Relaxed structures: MoP

In MoP, a fraction x of the P atoms was replaced by As. Every composition used one cell of 6 atoms with 3 of these sites, and the atoms and the lattice relaxed.

MoP (P-6m2), relaxed in TM (VASP):
{"group": "P-6m2", "cell": {"a": 3.208, "c": 3.189}, "sites": [["Mo", "1a", 0, 0, 0], ["P", "1d", "1/3", "2/3", 0.5]]}

Mo3AsP2 (R32), relaxed in LDA (ABINIT):
{"group": "R32", "cell": {"a": 5.595, "c": 9.601}, "sites": [["As", "3a", 0, 0, 0], ["Mo", "9e", 0, 0.6759, 0.5], ["P", "6c", 0, 0, 0.3304]]}

Mo3AsP2 (R32), relaxed in TM (VASP):
{"group": "R32", "cell": {"a": 5.623, "c": 9.71}, "sites": [["As", "3b", 0, 0, 0.5], ["Mo", "9d", 0, 0.6759, 0], ["P", "6c", 0, 0, 0.1697]]}

Mo3As2P (R32), relaxed in LDA (ABINIT):
{"group": "R32", "cell": {"a": 5.656, "c": 9.743}, "sites": [["As", "6c", 0, 0, 0.1623], ["Mo", "9d", 0, 0.6551, 0], ["P", "3b", 0, 0, 0.5]]}

MoAs (P-6m2), relaxed in TM (VASP):
{"group": "P-6m2", "cell": {"a": 3.313, "c": 3.341}, "sites": [["As", "1d", "1/3", "2/3", 0.5], ["Mo", "1a", 0, 0, 0]]}
